PbAl2S4 (I422)

This crystal was built from BaAl2S4 (I422) by replacing Ba by Pb.

How was it computed?
We optimised the atoms and lattice with plane-wave HSE06 in our DFT code, keeping the symmetry. For comparison we relaxed it with r2SCAN (our DFT code), PBEsol+SOC (our DFT code) and the machine-learned potential PET-OMat-S.

Computing times, on virtual CPUs of a shared AMD EPYC server
Method | k-points | One run
HSE06 (our DFT code) | 5×5×5 | 69 s on 2 CPUs
r2SCAN (our DFT code) | 5×5×5 | 24 s on 1 CPU
PBEsol+SOC (our DFT code) | 5×5×5 | 26 s on 1 CPU
revTPSS (VASP) | 5×5×5 | not given
HISS (our DFT code) | 3×3×3 | 41 s on 1 CPU
G0W0@HSE06 (VASP) | 2×2×2 | not given
evGW@r2SCAN (VASP) | 4×4×4 | not given
G0W0+BSE (VASP) | 5×5×5 | not given
PET-OMat-S | n/a | under 1 s on 1 CPU
One run is the wall time to compute the 7-atom cell from scratch, at fixed geometry with those k-points, plus any analysis of its bands, orbitals and charges, which differs between methods. Semilocal runs correct the energies, forces and stresses of HISS (our DFT code) for a coarse k-mesh, and a single run's time leaves them out. The time of a method with +BSE in its name includes its semilocal bands and screening, but not the run whose gap it borrows.

The formation energy's elemental references include the S8 molecule.

Where are the atoms?
The crystal is tetragonal (I422). Its primitive cell in POSCAR format:
PbAl2S4
1.0
-3.7163 3.7163 2.95
3.7163 -3.7163 2.95
3.7163 3.7163 -2.95
Al S Pb
2 4 1
Direct
0.5 0 0.5
0 0.5 0.5
0.9127 0.4127 0.8255
0.4127 0.5873 0.5
0.5873 0.0873 0.1745
0.0873 0.9127 0.5
0 0 0

What does the calculation predict?
Property | HSE06 | r2SCAN | PBEsol+SOC | PET-OMat-S
Band gap (eV) | 3.02 | 2.61 | 1.38 | n/a
Formation energy (eV/atom) | −1.052 | −1.130 | −0.913 | −0.944
Volume per atom (Å³) | 23.28 | 23.32 | 22.40 | 23.72
Bulk modulus (GPa) | n/a | n/a | 44 | 37
Harmonic-mean electron mass (m_e) | n/a | 0.308 | 0.262 | n/a
Harmonic-mean hole mass (m_e) | n/a | 1.17 | 1.01 | n/a
Shear modulus (GPa) | n/a | n/a | 24 | 16
Debye temperature from elasticity (K) | n/a | n/a | 283 | 235
Highest TO phonon at Γ (cm⁻¹) | 514 | 511 | 497 | 492

In HSE06 the gap is indirect. evGW@r2SCAN tends to overestimate gaps. The self-consistent evGW@r2SCAN in the program VASP gives a band gap of 3.25 eV. Excitons were added by the Bethe-Salpeter equation (G0W0+BSE, in VASP), on r2SCAN bands moved rigidly to the gap of G0W0@HSE06. The equation's k-mesh and limited bands can put its refractive index 5% off, or 10% near the absorption edge. Too narrow a borrowed gap puts the excitons too low by as much, and an index too high. In G0W0+BSE, the mean refractive index at 589 nm is 2.88. The cohesive energies that follow leave out zero-point motion and spin-orbit coupling. Auxiliary-field quantum Monte Carlo (AFQMC, in our DFT code with VASP) gives a cohesive energy of 4.35 ± 0.09 eV/atom at the HSE06 geometry, while PBEsol gives 4.43, r2SCAN gives 4.22, Hartree-Fock gives 2.70 and the RPA on Hartree-Fock's orbitals gives 3.98.

What is known of its stability?
At 0 K, HSE06 finds it unstable, with imaginary vibration at the zone centre (down to 33i cm⁻¹).